Relaxed structures: SnZnSe2

In SnZnSe2 at 1 GPa, every Se atom was replaced by S or Te. Each began in the structure of SnZnSe2, and the atoms and the lattice relaxed at 1 GPa within its symmetry.

SnZnSe2 (R3m), at 1 GPa, relaxed in r2SCAN+rVV10 (our DFT code):
{"group": "R3m", "cell": {"a": 3.941, "c": 23.399}, "sites": [["Se", "3a", 0, 0, 0.1647], ["Se", "3a", 0, 0, 0.3729], ["Sn", "3a", 0, 0, 0.8938], ["Zn", "3a", 0, 0, 0.011]]}

SnZnSe2 (R3m), at 1 GPa, relaxed in LDA (CP2K):
{"group": "R3m", "cell": {"a": 3.899, "c": 22.67}, "sites": [["Se", "3a", 0, 0, 0.1624], ["Se", "3a", 0, 0, 0.3759], ["Sn", "3a", 0, 0, 0.8933], ["Zn", "3a", 0, 0, 0.0107]]}

SnZnS2 (R3m), at 1 GPa, relaxed in r2SCAN+rVV10 (our DFT code):
{"group": "R3m", "cell": {"a": 3.797, "c": 22.763}, "sites": [["S", "3a", 0, 0, 0.1643], ["S", "3a", 0, 0, 0.3698], ["Sn", "3a", 0, 0, 0.8913], ["Zn", "3a", 0, 0, 0.0169]]}

SnZnS2 (R3m), at 1 GPa, relaxed in rVV10 (our DFT code):
{"group": "R3m", "cell": {"a": 3.878, "c": 22.846}, "sites": [["S", "3a", 0, 0, 0.1626], ["S", "3a", 0, 0, 0.3695], ["Sn", "3a", 0, 0, 0.8902], ["Zn", "3a", 0, 0, 0.02]]}

SnZnTe2 (R3m), at 1 GPa, relaxed in r2SCAN+rVV10 (our DFT code):
{"group": "R3m", "cell": {"a": 4.219, "c": 24.506}, "sites": [["Sn", "3a", 0, 0, 0.897], ["Te", "3a", 0, 0, 0.166], ["Te", "3a", 0, 0, 0.373], ["Zn", "3a", 0, 0, 0.0063]]}

SnZnTe2 (R3m), at 1 GPa, relaxed in rVV10 (our DFT code):
{"group": "R3m", "cell": {"a": 4.303, "c": 24.646}, "sites": [["Sn", "3a", 0, 0, 0.1039], ["Te", "3a", 0, 0, 0.6257], ["Te", "3a", 0, 0, 0.8354], ["Zn", "3a", 0, 0, 0.9927]]}

SnZnTe2 (R3m), at 1 GPa, relaxed in LDA (CP2K):
{"group": "R3m", "cell": {"a": 4.178, "c": 23.835}, "sites": [["Sn", "3a", 0, 0, 0.8965], ["Te", "3a", 0, 0, 0.1642], ["Te", "3a", 0, 0, 0.3754], ["Zn", "3a", 0, 0, 0.0062]]}
